Relaxed structures from a DFT study of Mo on Ga's site in GaN (P63mc)

They can include metastable forms, forms that only their symmetry keeps from distorting, and reference structures, such as a clean host or a free molecule. Many lattices were held, and may come from another functional.

A supercell with the defect (35 Ga, 1 Mo and 36 N atoms, charge +3), relaxed in r2SCAN:
72
Lattice="9.567 0 0 4.7835 8.2853 0 0 0 10.3854" pbc="T T T"
Ga 3.257 1.879 0.025
Ga 6.31 1.878 0.025
Ga 4.783 4.603 0.005
Ga 7.906 4.642 0.025
Ga 11.228 4.642 0.025
Ga 6.379 7.287 0.025
Ga 12.755 7.287 0.025
Ga 9.567 7.364 0.018
N 9.567 1.841 1.836
N 3.19 1.844 1.954
N 6.377 1.844 1.954
N 4.783 4.602 1.952
N 7.969 4.602 1.954
N 11.165 4.601 1.954
N 6.376 7.362 1.954
N 9.567 7.364 1.96
N 12.758 7.361 1.954
Ga 1.672 0.876 2.629
Ga 4.783 0.91 2.615
Ga 7.895 0.875 2.629
Ga 3.199 3.688 2.617
Ga 6.367 3.688 2.617
Ga 9.567 3.77 2.629
Ga 4.783 6.432 2.617
Ga 7.981 6.449 2.615
Ga 11.152 6.448 2.615
N 1.592 0.922 4.549
N 7.975 0.921 4.549
N 9.567 3.679 4.549
N 4.783 0.92 4.557
N 3.19 3.683 4.558
N 6.377 3.682 4.558
N 4.784 6.442 4.558
N 7.973 6.444 4.557
N 11.161 6.444 4.557
Ga 3.2 1.85 5.188
Ga 6.367 1.85 5.188
Ga 9.567 1.841 5.166
Ga 4.783 4.603 5.196
Ga 7.959 4.608 5.188
Ga 11.174 4.608 5.188
Ga 6.376 7.35 5.188
Ga 9.567 7.364 5.195
Ga 12.758 7.35 5.188
N 9.567 7.364 7.15
N 3.192 1.843 7.155
N 6.375 1.843 7.155
N 9.567 1.84 7.15
N 4.783 4.602 7.151
N 7.969 4.604 7.155
N 11.164 4.604 7.155
N 6.378 7.36 7.155
N 12.756 7.36 7.155
Ga 1.609 0.911 7.682
Ga 7.958 0.911 7.682
Ga 9.567 3.698 7.682
Ga 4.783 0.911 7.772
Ga 3.196 3.686 7.775
Ga 6.371 3.686 7.775
Ga 4.783 6.435 7.775
Ga 7.98 6.448 7.772
Ga 11.153 6.448 7.772
N 4.783 0.911 9.737
N 3.187 3.681 9.738
N 6.379 3.681 9.738
N 4.784 6.446 9.738
N 7.98 6.448 9.737
N 11.154 6.448 9.737
N 1.544 0.949 9.767
N 8.023 0.95 9.766
N 9.567 3.623 9.767
Mo 9.567 1.841 10.356

A supercell with the defect (95 Ga, 1 Mo and 96 N atoms, charge +3), relaxed in r2SCAN:
192
Lattice="12.756 0 0 6.378 11.047 0 0 0 15.5782" pbc="T T T"
Ga 6.378 1.845 -0.001
Ga 3.272 1.881 0.025
Ga 9.485 1.88 0.025
Ga 4.803 4.614 0.001
Ga 7.955 4.614 0.001
Ga 11.087 4.656 0.025
Ga 14.427 4.655 0.025
Ga 6.379 7.344 0.001
Ga 9.564 7.363 0
Ga 12.757 7.375 0.006
Ga 15.949 7.363 -0.001
Ga 7.981 10.035 0.026
Ga 17.532 10.036 0.025
Ga 11.171 10.122 0.007
Ga 14.342 10.122 0.006
N 12.755 1.84 1.836
N 6.377 1.843 1.95
N 9.565 7.363 1.95
N 15.947 7.362 1.95
N 3.19 1.843 1.954
N 9.565 1.844 1.955
N 4.782 4.601 1.952
N 7.973 4.602 1.952
N 11.158 4.602 1.954
N 14.353 4.602 1.954
N 6.378 7.365 1.952
N 12.756 7.363 1.955
N 7.97 10.123 1.954
N 11.16 10.126 1.956
N 14.351 10.126 1.955
N 17.541 10.123 1.955
Ga 1.674 0.874 2.635
Ga 4.803 0.911 2.612
Ga 7.952 0.911 2.612
Ga 11.08 0.873 2.636
Ga 3.203 3.69 2.622
Ga 6.378 3.684 2.606
Ga 9.551 3.69 2.622
Ga 12.755 3.774 2.635
Ga 4.785 6.442 2.606
Ga 7.97 6.442 2.606
Ga 11.159 6.465 2.612
Ga 14.353 6.465 2.612
Ga 6.378 9.188 2.622
Ga 9.584 9.192 2.613
Ga 12.756 9.205 2.607
Ga 15.927 9.192 2.613
N 1.589 0.924 4.547
N 11.169 0.924 4.548
N 12.757 3.675 4.547
N 4.783 0.921 4.555
N 7.975 0.921 4.555
N 3.19 3.682 4.558
N 6.379 3.682 4.552
N 9.568 3.682 4.558
N 4.784 6.445 4.552
N 7.974 6.445 4.552
N 11.163 6.443 4.554
N 14.351 6.442 4.554
N 6.379 9.207 4.558
N 9.567 9.207 4.555
N 12.757 9.206 4.554
N 15.947 9.207 4.555
Ga 3.199 1.846 5.208
Ga 6.379 1.845 5.203
Ga 9.559 1.847 5.208
Ga 12.757 1.841 5.211
Ga 4.79 4.606 5.202
Ga 7.968 4.606 5.202
Ga 11.154 4.608 5.208
Ga 14.36 4.608 5.208
Ga 6.379 7.359 5.202
Ga 9.565 7.363 5.203
Ga 12.757 7.367 5.203
Ga 15.949 7.363 5.203
Ga 7.974 10.116 5.208
Ga 11.165 10.125 5.203
Ga 14.349 10.125 5.203
Ga 17.54 10.116 5.208
N 3.187 1.84 7.154
N 6.377 1.841 7.152
N 9.568 1.84 7.154
N 12.755 1.841 7.155
N 4.783 4.602 7.152
N 7.972 4.603 7.152
N 11.163 4.602 7.154
N 14.348 4.601 7.154
N 6.377 7.364 7.152
N 9.566 7.364 7.152
N 12.755 7.364 7.152
N 15.945 7.364 7.152
N 7.972 10.128 7.154
N 11.161 10.126 7.152
N 14.35 10.126 7.152
N 17.539 10.128 7.154
Ga 1.597 0.918 7.792
Ga 4.786 0.918 7.789
Ga 7.968 0.918 7.789
Ga 11.157 0.918 7.791
Ga 3.192 3.684 7.788
Ga 6.377 3.682 7.79
Ga 9.563 3.684 7.789
Ga 12.755 3.686 7.792
Ga 4.783 6.444 7.79
Ga 7.972 6.444 7.79
Ga 11.161 6.448 7.789
Ga 14.35 6.448 7.789
Ga 6.378 9.202 7.789
Ga 9.57 9.204 7.789
Ga 12.756 9.206 7.789
Ga 15.941 9.204 7.789
N 4.786 0.921 9.747
N 7.971 0.921 9.747
N 3.191 3.684 9.749
N 6.379 3.683 9.747
N 9.566 3.684 9.749
N 4.784 6.445 9.747
N 7.973 6.445 9.747
N 11.162 6.447 9.748
N 14.351 6.447 9.747
N 6.379 9.205 9.749
N 9.569 9.206 9.748
N 12.757 9.207 9.745
N 15.944 9.206 9.748
N 1.598 0.92 9.757
N 11.159 0.92 9.757
N 12.756 3.686 9.757
Ga 12.756 1.842 10.347
Ga 3.201 1.846 10.365
Ga 6.378 1.844 10.377
Ga 9.556 1.846 10.366
Ga 4.789 4.607 10.377
Ga 7.968 4.607 10.377
Ga 11.153 4.612 10.366
Ga 14.36 4.611 10.366
Ga 6.378 7.36 10.377
Ga 9.566 7.365 10.377
Ga 12.756 7.369 10.376
Ga 15.947 7.365 10.377
Ga 7.975 10.116 10.366
Ga 11.165 10.126 10.376
Ga 14.348 10.126 10.376
Ga 17.538 10.116 10.366
N 3.193 1.844 12.347
N 6.377 1.842 12.34
N 9.561 1.844 12.347
N 4.784 4.603 12.34
N 7.97 4.603 12.34
N 11.156 4.605 12.348
N 14.355 4.605 12.347
N 6.377 7.363 12.34
N 9.565 7.364 12.341
N 12.755 7.365 12.339
N 15.945 7.363 12.341
N 7.971 10.121 12.348
N 11.161 10.126 12.339
N 14.349 10.126 12.339
N 17.539 10.12 12.347
N 12.754 1.84 12.353
Ga 1.612 0.911 12.869
Ga 11.141 0.909 12.87
Ga 12.756 3.702 12.869
Ga 4.793 0.913 12.964
Ga 7.96 0.914 12.964
Ga 3.2 3.689 12.965
Ga 6.377 3.683 12.97
Ga 9.554 3.689 12.965
Ga 4.783 6.444 12.97
Ga 7.971 6.443 12.97
Ga 11.161 6.457 12.965
Ga 14.349 6.456 12.965
Ga 6.377 9.192 12.965
Ga 9.578 9.199 12.965
Ga 12.755 9.206 12.971
Ga 15.932 9.199 12.964
N 4.781 0.914 14.93
N 7.976 0.914 14.93
N 3.191 3.683 14.931
N 6.379 3.679 14.932
N 9.568 3.683 14.932
N 4.781 6.447 14.932
N 7.976 6.446 14.932
N 11.17 6.445 14.93
N 14.343 6.445 14.93
N 6.379 9.207 14.932
N 9.572 9.213 14.93
N 12.757 9.206 14.933
N 15.941 9.212 14.93
N 11.208 0.949 14.961
N 1.545 0.956 14.961
N 12.761 3.62 14.96
Mo 12.754 1.84 15.547

A supercell with the defect (35 Ga, 1 Mo and 36 N atoms, charge +3), relaxed in HSE06 with r2SCAN's correction to the forces for the k-mesh:
72
Lattice="9.5511 0 0 4.7755 8.2715 0 0 0 10.3603" pbc="T T T"
Ga 3.255 1.881 0.026
Ga 6.301 1.881 0.026
Ga 4.778 4.598 0.004
Ga 7.892 4.637 0.026
Ga 11.214 4.637 0.026
Ga 6.369 7.276 0.026
Ga 12.737 7.275 0.026
Ga 9.553 7.355 0.018
N 9.549 1.836 1.822
N 3.183 1.839 1.949
N 6.363 1.839 1.949
N 4.773 4.593 1.948
N 7.952 4.593 1.949
N 11.144 4.592 1.949
N 6.362 7.347 1.949
N 12.734 7.346 1.949
N 9.548 7.35 1.957
Ga 1.672 0.87 2.621
Ga 4.773 0.907 2.609
Ga 7.874 0.869 2.621
Ga 3.192 3.68 2.612
Ga 6.354 3.68 2.612
Ga 9.548 3.769 2.621
Ga 4.773 6.419 2.611
Ga 7.966 6.436 2.609
Ga 11.132 6.436 2.609
N 1.592 0.922 4.537
N 4.778 0.921 4.547
N 7.964 0.922 4.537
N 3.188 3.679 4.548
N 6.369 3.679 4.548
N 9.554 3.676 4.537
N 4.778 6.434 4.548
N 7.962 6.436 4.546
N 11.146 6.436 4.547
Ga 9.554 1.84 5.148
Ga 3.197 1.849 5.175
Ga 6.358 1.849 5.175
Ga 4.778 4.597 5.184
Ga 7.948 4.603 5.175
Ga 11.159 4.603 5.175
Ga 6.368 7.34 5.175
Ga 12.739 7.34 5.175
Ga 9.553 7.355 5.183
N 3.183 1.837 7.14
N 6.363 1.837 7.14
N 9.548 1.835 7.13
N 4.773 4.593 7.135
N 7.955 4.594 7.14
N 11.142 4.594 7.14
N 6.365 7.347 7.14
N 9.548 7.35 7.134
N 12.732 7.348 7.14
Ga 1.602 0.91 7.659
Ga 7.944 0.91 7.659
Ga 9.549 3.688 7.659
Ga 4.773 0.908 7.753
Ga 3.188 3.678 7.756
Ga 6.358 3.678 7.756
Ga 4.773 6.424 7.756
Ga 7.965 6.436 7.753
Ga 11.133 6.436 7.753
N 4.778 0.914 9.716
N 3.185 3.678 9.716
N 6.371 3.678 9.716
N 4.778 6.438 9.716
N 7.968 6.439 9.717
N 11.139 6.44 9.716
N 1.533 0.956 9.751
N 8.023 0.957 9.75
N 9.554 3.608 9.751
Mo 9.554 1.84 10.335

A supercell with the defect (35 Ga, 1 Mo and 36 N atoms, charge +3), relaxed in PBEsol with r2SCAN's correction to the forces for the k-mesh:
72
Lattice="9.5416 0 0 4.7708 8.2633 0 0 0 10.3637" pbc="T T T"
Ga 3.25 1.877 0.026
Ga 6.297 1.877 0.026
Ga 4.773 4.594 0.006
Ga 7.887 4.634 0.026
Ga 11.201 4.633 0.026
Ga 6.365 7.271 0.026
Ga 9.545 7.348 0.019
Ga 12.724 7.271 0.026
N 9.538 1.833 1.83
N 3.179 1.837 1.949
N 6.357 1.837 1.95
N 4.768 4.588 1.948
N 7.944 4.588 1.949
N 11.132 4.587 1.949
N 6.355 7.339 1.949
N 12.722 7.338 1.949
N 9.539 7.342 1.956
Ga 1.664 0.871 2.623
Ga 4.768 0.905 2.61
Ga 7.871 0.871 2.623
Ga 3.188 3.676 2.613
Ga 6.348 3.676 2.613
Ga 9.538 3.759 2.623
Ga 4.768 6.413 2.613
Ga 7.957 6.43 2.611
Ga 11.12 6.43 2.61
N 1.59 0.922 4.539
N 4.774 0.92 4.547
N 7.957 0.922 4.54
N 3.185 3.676 4.548
N 6.363 3.675 4.548
N 9.545 3.672 4.54
N 4.774 6.428 4.548
N 7.955 6.429 4.547
N 11.135 6.429 4.547
Ga 3.194 1.847 5.178
Ga 6.353 1.847 5.178
Ga 9.544 1.839 5.158
Ga 4.773 4.593 5.185
Ga 7.941 4.598 5.178
Ga 11.147 4.598 5.178
Ga 6.362 7.334 5.178
Ga 9.545 7.348 5.185
Ga 12.727 7.334 5.178
N 3.181 1.835 7.14
N 6.355 1.836 7.14
N 9.539 1.833 7.138
N 4.768 4.588 7.135
N 7.945 4.589 7.141
N 11.132 4.589 7.14
N 6.358 7.339 7.14
N 9.539 7.342 7.134
N 12.719 7.338 7.14
Ga 1.602 0.907 7.67
Ga 7.934 0.907 7.671
Ga 9.539 3.686 7.67
Ga 4.768 0.907 7.756
Ga 3.185 3.674 7.759
Ga 6.351 3.674 7.759
Ga 4.768 6.416 7.759
Ga 7.957 6.429 7.756
Ga 11.121 6.429 7.756
N 1.545 0.949 9.748
N 4.774 0.912 9.716
N 8.001 0.949 9.747
N 9.546 3.619 9.748
N 3.182 3.675 9.716
N 6.366 3.674 9.716
N 4.774 6.431 9.716
N 7.963 6.435 9.716
N 11.127 6.434 9.716
Mo 9.544 1.839 10.333
